HfTaSi (I4/mmm)

The starting structure is a calculated one, made by putting other elements into a structure from the Materials Project or the Crystallography Open Database and relaxing it with the learned potential PET-OMat.

How was it computed?
Structure relaxed by r2SCAN in our DFT code. Also run on that structure: the hybrid HSE06 (our DFT code). Relaxed separately: PBEsol (our DFT code) and the machine-learned potential MACE-MPA-0.

Computing times, on virtual CPUs of a shared AMD EPYC server
Method | k-points | One run
r2SCAN (our DFT code) | 11×11×11 | 67 s on 1 CPU
r2SCAN (VASP) | 11×11×11 | not given
PBEsol (our DFT code) | 11×11×11 | 42 s on 1 CPU
TASK (VASP) | 11×11×11 | not given
r2SCAN+rVV10 (VASP) | 11×11×11 | not given
HSE06 (our DFT code) | 10×10×10 | 35 s on 12 CPUs
HSEsol (our DFT code) | 10×10×10 | 42 s on 12 CPUs
MACE-MPA-0 | n/a | under 1 s on 1 CPU
One run is the wall time to compute the 6-atom cell from scratch, at fixed geometry with those k-points, plus any analysis of its bands, orbitals and charges, which differs between methods.

HSE06 tends to make a metal's bands too wide and its moments too large, so a GGA is often nearer to measurement. The density of states is a broadened average over interpolated bands, and can be 20% or more from the value at the Fermi level itself.

Where are the atoms?
{"space_group": "I4/mmm (No. 139)", "abc_angstrom": [3.823, 3.823, 14.544], "angles": [90, 90, 90], "sites": [["Si", "4e", 0, 0, 0.3662], ["Hf", "4e", 0, 0, 0.1774], ["Ta", "4c", 0, 0.5, 0]]}

What does the calculation predict?
Property | r2SCAN | HSE06 | PBEsol | MACE-MPA-0
Formation energy (eV/atom) | −0.700 | n/a | −0.700 | −0.640
Volume per atom (Å³) | 17.72 | n/a | 17.40 | 17.72
Bulk modulus (GPa) | n/a | n/a | 173 | 177
Density of states at E_F (states/eV per atom) | 0.39 | 0.32 | 0.43 | n/a
Shear modulus (GPa) | n/a | n/a | 67 | 66
Highest phonon at Γ (cm⁻¹) | n/a | n/a | 364 | 343

It has no band gap in r2SCAN, and the states at the Fermi level are mainly Ta d and Hf d. It has none in HSE06 or HSEsol either.

What is known of its stability?
At 0 K, PBEsol finds no imaginary vibration at the zone centre, though MACE-MPA-0 finds it unstable, with imaginary vibration in a supercell of 24 atoms (down to 35i cm⁻¹).